Relaxed structures: SnGeSi14

One point defect at a time was put into SnGeSi14: Ge-on-Si antisite (site 4 of 5); Ge interstitial; Li interstitial. The perfect cell has 32 atoms. Its lattice was held, and the atoms relaxed.

A neutral Ge-on-Si antisite (site 4 of 5) in SnGeSi14 (P-42m), 32-atom cell, relaxed in PBEsol (GPAW):
32
Lattice="0 -5.5209 -5.5209 0 5.5209 -5.5209 11.0372 0 -5.5209" pbc="T T T"
Si 8.245 -0.006 -13.807
Si 9.568 1.456 -12.498
Si 6.897 -1.386 -12.435
Ge 5.544 0.02 -11.062
Si 8.229 -2.764 -11.044
Sn 11.025 -0.005 -11.037
Si 8.245 2.765 -11.036
Si 6.897 -4.146 -9.657
Ge 4.146 -1.383 -9.658
Si 6.897 1.394 -9.656
Si 9.552 -1.456 -9.585
Si 1.462 1.466 -9.585
Si 9.584 4.065 -9.586
Si 0.005 -2.763 -8.279
Si 5.543 -2.779 -8.263
Si 11.025 -2.755 -8.287
Si 2.779 0.02 -8.261
Si 8.229 0.002 -8.278
Si 5.516 2.761 -8.282
Si 1.463 -1.456 -6.968
Si 9.569 1.456 -6.977
Si 1.462 4.065 -6.987
Si 4.147 -4.135 -6.907
Si 6.897 -1.385 -6.896
Si 4.144 1.385 -6.906
Sn 0.006 -5.519 -5.523
Si 2.806 -2.759 -5.52
Ge 5.516 -0.001 -5.52
Si 2.779 2.74 -5.541
Si 4.146 -1.385 -4.136
Si 1.463 1.447 -4.065
Si 2.806 -0.001 -2.762

A neutral Ge interstitial in SnGeSi14 (P-42m), 32-atom cell, relaxed in PBEsol (GPAW):
{"group": "F222", "cell": {"a": 11.042, "b": 11.042, "c": 22.074}, "sites": [["Ge", "4d", 0.25, 0.25, 0.75], ["Ge", "8e", 0.2477, 0, 0], ["Si", "8f", 0, 0.2466, 0], ["Si", "8g", 0, 0, 0.1232], ["Si", "8g", 0, 0, 0.3849], ["Si", "8h", 0.25, 0.25, 0.1218], ["Si", "8h", 0.25, 0.25, 0.6228], ["Si", "8j", 0.0006, 0.25, 0.25], ["Si", "16k", 0.1117, 0.1249, 0.6798], ["Si", "16k", 0.1154, 0.135, 0.1813], ["Si", "16k", 0.1232, 0.1245, 0.9371], ["Si", "16k", 0.1268, 0.129, 0.4406], ["Sn", "8i", 0.25, 0.0107, 0.25]]}

A neutral Li interstitial in SnGeSi14 (P-42m), 32-atom cell, relaxed in PBEsol (GPAW):
{"group": "F222", "cell": {"a": 11.042, "b": 11.042, "c": 22.074}, "sites": [["Ge", "8e", 0.2494, 0, 0], ["Li", "4d", 0.25, 0.25, 0.75], ["Si", "8f", 0, 0.2492, 0], ["Si", "8g", 0, 0, 0.1227], ["Si", "8g", 0, 0, 0.3803], ["Si", "8h", 0.25, 0.25, 0.1228], ["Si", "8h", 0.25, 0.25, 0.6224], ["Si", "8j", 0.0004, 0.25, 0.25], ["Si", "16k", 0.1155, 0.1282, 0.6818], ["Si", "16k", 0.1164, 0.133, 0.1824], ["Si", "16k", 0.124, 0.1252, 0.9378], ["Si", "16k", 0.1257, 0.127, 0.4388], ["Sn", "8i", 0.25, 0.0056, 0.25]]}
